Relaxed structures: MgCd3Zn4O8

In MgCd3Zn4O8, one Cd atom in 6 (site 3 of 3) was replaced by Ga or Hg. All runs used one cell of 32 atoms, in which the atoms and the lattice relaxed.

MgCd3Zn4O8 (Pm), relaxed in r2SCAN:
{"group": "Pm", "cell": {"a": 5.885, "b": 3.356, "c": 10.812, "beta": 90.22}, "sites": [["Cd", "1a", 0.3226, 0, 0.7576], ["Cd", "1a", 0.6736, 0, 0.998], ["Cd", "1b", 0.1626, 0.5, 0.4917], ["Mg", "1a", 0.6687, 0, 0.4993], ["O", "1a", 0.3194, 0, 0.0604], ["O", "1a", 0.358, 0, 0.5568], ["O", "1a", 0.6691, 0, 0.3121], ["O", "1a", 0.6863, 0, 0.7959], ["O", "1b", 0.1279, 0.5, 0.8277], ["O", "1b", 0.1752, 0.5, 0.2898], ["O", "1b", 0.8141, 0.5, 0.5578], ["O", "1b", 0.8522, 0.5, 0.0769], ["Zn", "1a", 0.3434, 0, 0.2445], ["Zn", "1b", 0.1603, 0.5, 0.0121], ["Zn", "1b", 0.8316, 0.5, 0.7423], ["Zn", "1b", 0.8351, 0.5, 0.2561]]}

Ga substituting for Cd (site 3 of 3) in MgCd3Zn4O8 (Pm), 1 in 6, relaxed in r2SCAN:
32
Lattice="0 -6.7248 0 -5.8031 -3.3624 0.0119 0.0219 -3.3624 -10.7759" pbc="T T T"
Cd -3.88 -10.098 -10.698
Cd -3.88 -6.714 -10.698
O -0.769 -5.044 -8.966
O -0.723 -8.406 -8.919
O -3.965 -10.06 -8.471
O -3.965 -6.752 -8.471
Cd -1.827 -10.086 -8.126
Cd -1.827 -6.726 -8.126
Zn -4.798 -11.768 -7.986
Zn -4.875 -8.406 -8
O -4.727 -5.044 -5.995
O -4.971 -8.406 -5.878
O -1.957 -6.518 -5.865
O -1.957 -3.569 -5.865
Mg -3.894 -10.111 -5.374
Mg -3.894 -6.701 -5.374
Cd -0.97 -8.406 -5.316
Ga -0.976 -5.044 -5.274
O -3.865 -6.721 -3.387
O -0.974 -5.044 -3.403
O -3.865 -3.366 -3.387
O -0.995 -1.681 -3.15
Zn -4.792 -8.406 -2.772
Zn -1.976 -6.726 -2.676
Zn -4.814 -5.044 -2.739
Zn -1.976 -3.361 -2.676
O -4.935 -8.406 -0.85
O -4.907 -5.044 -0.808
O -1.843 -6.706 -0.715
O -1.843 -3.381 -0.715
Zn -0.944 -1.681 -0.186
Zn -0.938 -5.044 -0.126

Ga substituting for Cd (site 3 of 3) in MgCd3Zn4O8 (Pm), 1 in 6, relaxed in PBEsol:
32
Lattice="0 -6.7083 0 -5.7981 -3.3541 0.0149 0.0276 -3.3541 -10.7656" pbc="T T T"
Cd -3.859 -10.072 -10.689
Cd -3.859 -6.699 -10.689
O -0.776 -5.031 -8.95
O -0.733 -8.385 -8.904
O -3.961 -10.036 -8.474
O -3.961 -6.734 -8.474
Cd -1.831 -10.062 -8.114
Cd -1.831 -6.709 -8.114
Zn -4.799 -11.739 -7.982
Zn -4.872 -8.385 -7.994
O -4.725 -5.031 -5.997
O -4.96 -8.385 -5.883
O -1.953 -6.51 -5.866
O -1.953 -3.553 -5.866
Mg -3.891 -10.083 -5.366
Mg -3.891 -6.688 -5.366
Cd -0.96 -8.385 -5.308
Ga -0.969 -5.031 -5.271
O -3.858 -6.705 -3.374
O -0.966 -5.031 -3.394
O -3.858 -3.358 -3.374
O -0.986 -1.677 -3.147
Zn -4.784 -8.385 -2.758
Zn -1.97 -6.71 -2.674
Zn -4.805 -5.031 -2.728
Zn -1.97 -3.352 -2.674
O -4.927 -8.385 -0.835
O -4.9 -5.031 -0.798
O -1.837 -6.691 -0.714
O -1.837 -3.372 -0.714
Zn -0.941 -1.677 -0.177
Zn -0.935 -5.031 -0.119

Ga substituting for Cd (site 3 of 3) in MgCd3Zn4O8 (Pm), 1 in 6, relaxed in HSE06:
32
Lattice="0 -6.7434 0 -5.8232 -3.3717 0.0101 0.0186 -3.3717 -10.7961" pbc="T T T"
Cd -3.893 -10.125 -10.743
Cd -3.893 -6.734 -10.743
O -0.792 -5.058 -8.954
O -0.758 -8.429 -8.907
O -3.983 -10.092 -8.519
O -3.983 -6.766 -8.519
Cd -1.856 -10.118 -8.137
Cd -1.856 -6.74 -8.137
Zn -4.825 -11.801 -8.009
Zn -4.889 -8.429 -8.029
O -4.741 -5.058 -6.006
O -4.987 -8.429 -5.89
O -1.959 -6.54 -5.874
O -1.959 -3.575 -5.874
Mg -3.903 -10.144 -5.375
Mg -3.903 -6.715 -5.375
Cd -0.965 -8.429 -5.335
Ga -0.977 -5.058 -5.291
O -3.875 -6.74 -3.389
O -0.973 -5.058 -3.421
O -3.875 -3.375 -3.389
O -0.993 -1.686 -3.174
Zn -4.812 -8.429 -2.776
Zn -1.973 -6.749 -2.684
Zn -4.834 -5.058 -2.738
Zn -1.973 -3.366 -2.684
O -4.952 -8.429 -0.843
O -4.926 -5.058 -0.8
O -1.85 -6.726 -0.714
O -1.85 -3.389 -0.714
Zn -0.946 -1.686 -0.167
Zn -0.94 -5.058 -0.111

Hg substituting for Cd (site 3 of 3) in MgCd3Zn4O8 (Pm), 1 in 6, relaxed in r2SCAN:
32
Lattice="0 -6.7051 0 -5.9005 -3.3525 0.027 0.0502 -3.3525 -10.8459" pbc="T T T"
Cd -3.924 -10.059 -10.81
Cd -3.924 -6.703 -10.81
O -0.717 -8.381 -8.976
O -0.704 -5.029 -8.976
O -4 -10.067 -8.628
O -4 -6.695 -8.628
Cd -1.859 -10.063 -8.206
Cd -1.859 -6.7 -8.206
Zn -4.846 -8.381 -8.065
Zn -4.871 -11.734 -8.033
O -4.685 -8.381 -6.074
O -2.1 -6.719 -6.041
O -4.789 -5.029 -6.035
O -2.1 -3.339 -6.041
Mg -3.915 -10.076 -5.386
Mg -3.915 -6.687 -5.386
Cd -0.934 -8.381 -5.32
Hg -0.841 -5.029 -5.323
O -3.952 -6.706 -3.363
O -3.952 -3.351 -3.363
O -1.05 -5.029 -3.078
O -1.037 -1.676 -3.137
Zn -4.932 -8.381 -2.745
Zn -4.934 -5.029 -2.747
Zn -2.036 -6.714 -2.634
Zn -2.036 -3.343 -2.634
O -5.036 -8.381 -0.808
O -5.034 -5.029 -0.81
O -1.89 -6.709 -0.643
O -1.89 -3.348 -0.643
Zn -0.951 -5.029 -0.127
Zn -0.946 -1.676 -0.121

Hg substituting for Cd (site 3 of 3) in MgCd3Zn4O8 (Pm), 1 in 6, relaxed in PBEsol:
32
Lattice="0 -6.6934 0 -5.8789 -3.3467 0.0339 0.0628 -3.3467 -10.8485" pbc="T T T"
Cd -3.886 -10.042 -10.807
Cd -3.886 -6.691 -10.807
O -0.717 -8.367 -8.977
O -0.705 -5.02 -8.977
O -3.979 -10.05 -8.632
O -3.979 -6.683 -8.632
Cd -1.846 -10.045 -8.197
Cd -1.846 -6.688 -8.197
Zn -4.825 -8.367 -8.068
Zn -4.849 -11.713 -8.034
O -4.666 -8.367 -6.085
O -2.076 -6.705 -6.04
O -4.769 -5.02 -6.043
O -2.076 -3.335 -6.04
Mg -3.899 -10.058 -5.383
Mg -3.899 -6.675 -5.383
Cd -0.92 -8.367 -5.318
Hg -0.824 -5.02 -5.312
O -3.935 -6.694 -3.355
O -3.935 -3.346 -3.355
O -1.043 -5.02 -3.078
O -1.028 -1.673 -3.141
Zn -4.907 -8.367 -2.735
Zn -4.911 -5.02 -2.736
Zn -2.025 -6.704 -2.634
Zn -2.025 -3.336 -2.634
O -5.012 -8.367 -0.798
O -5.01 -5.02 -0.799
O -1.878 -6.698 -0.648
O -1.878 -3.342 -0.648
Zn -0.947 -5.02 -0.12
Zn -0.942 -1.673 -0.114

Hg substituting for Cd (site 3 of 3) in MgCd3Zn4O8 (Pm), 1 in 6, relaxed in HSE06:
32
Lattice="0 -6.737 0 -5.9083 -3.3685 0.0172 0.0324 -3.3685 -10.855" pbc="T T T"
Cd -3.944 -10.107 -10.839
Cd -3.944 -6.736 -10.839
O -0.756 -8.421 -8.961
O -0.748 -5.053 -8.961
O -4.024 -10.112 -8.656
O -4.024 -6.731 -8.656
Cd -1.893 -10.108 -8.214
Cd -1.893 -6.734 -8.214
Zn -4.892 -11.79 -8.055
Zn -4.877 -8.421 -8.079
O -4.725 -8.421 -6.072
O -2.11 -6.756 -6.046
O -4.804 -5.053 -6.042
O -2.11 -3.349 -6.046
Mg -3.931 -10.12 -5.397
Mg -3.931 -6.723 -5.397
Hg -0.884 -5.053 -5.352
Cd -0.947 -8.421 -5.337
O -3.951 -6.738 -3.37
O -3.951 -3.368 -3.37
O -1.028 -1.684 -3.158
O -1.034 -5.053 -3.11
Zn -4.931 -8.421 -2.751
Zn -4.934 -5.053 -2.752
Zn -2.019 -6.743 -2.644
Zn -2.019 -3.362 -2.644
O -5.033 -8.421 -0.803
O -5.033 -5.053 -0.805
O -1.891 -6.74 -0.644
O -1.891 -3.365 -0.644
Zn -0.949 -5.053 -0.117
Zn -0.947 -1.684 -0.112
